Crystal record: BaGa3Al4 (P4/mmm)

BaGa3Al4 was modelled from SrGa3Al4 (P4/mmm) by replacing Sr by Ba.

Method
We optimised the atoms and lattice with plane-wave r2SCAN, keeping the symmetry. For comparison we relaxed it with the hybrid HSE06 and PBEsol.

Computing times, on virtual CPUs of a shared AMD EPYC server
Method | k-points | One run
r2SCAN | 8×8×4 | 42 s on 1 CPU
PBEsol | 8×8×4 | 20 s on 1 CPU
r2SCAN+D4 | 8×8×4 | 23 s on 1 CPU
HSE06 | 7×7×3 | 39 s on 2 CPUs
HSE12 | 7×7×3 | 48 s on 2 CPUs
One run is the wall time to compute the 8-atom cell from scratch, at fixed geometry with those k-points, plus any analysis of its bands, orbitals and charges, which differs between methods.

The resistivity is only the part that phonons cause in a perfect, ordered crystal, by the Boltzmann equation with harmonic phonons and no thermal expansion. In tests, half of 74 compounds measured 1.1 to 2 times r2SCAN's value, or 1.2 to 2.1 times PBEsol's, in part from their defects. A quarter measured more, carbides often several times as much, and a few about a third less than was computed. The mean over directions is the inverse of the mean conductivity, and is near a polycrystal's value. HSE06 tends to make a metal's bands too wide and its moments too large, so a GGA is often nearer to measurement. The density of states is a broadened average over interpolated bands, and can be 20% or more from the value at the Fermi level itself.

Structure
The crystal is tetragonal (P4/mmm). Its primitive cell in fractional coordinates:
a, b, c = 4.58, 4.58, 8.015 Å; α, β, γ = 90°, 90°, 90°
Al 0 0.5 0.3304
Al 0 0.5 0.6696
Al 0.5 0 0.3304
Al 0.5 0 0.6696
Ga 0 0 0.5
Ga 0.5 0.5 0.1628
Ga 0.5 0.5 0.8372
Ba 0 0 0

Properties
Property | r2SCAN | HSE06 | PBEsol
Formation energy (eV/atom) | −0.263 | −0.253 | −0.243
Volume per atom (Å³) | 21.02 | 21.16 | 20.59
Resistivity from phonons at 300 K (mean over directions), in μΩ cm | 17.8 | n/a | 16.6
Bulk modulus (GPa) | n/a | 60 | 61
Density of states at E_F (states/eV per atom) | 0.21 | 0.20 | 0.23
Highest phonon at Γ (cm⁻¹) | n/a | n/a | 331

It has no band gap in r2SCAN, and the states at the Fermi level are mainly Al p and Ga p. It has none in HSE06 or HSE12 either.

Stability
At 0 K, r2SCAN finds no imaginary vibration in a supercell of 144 atoms.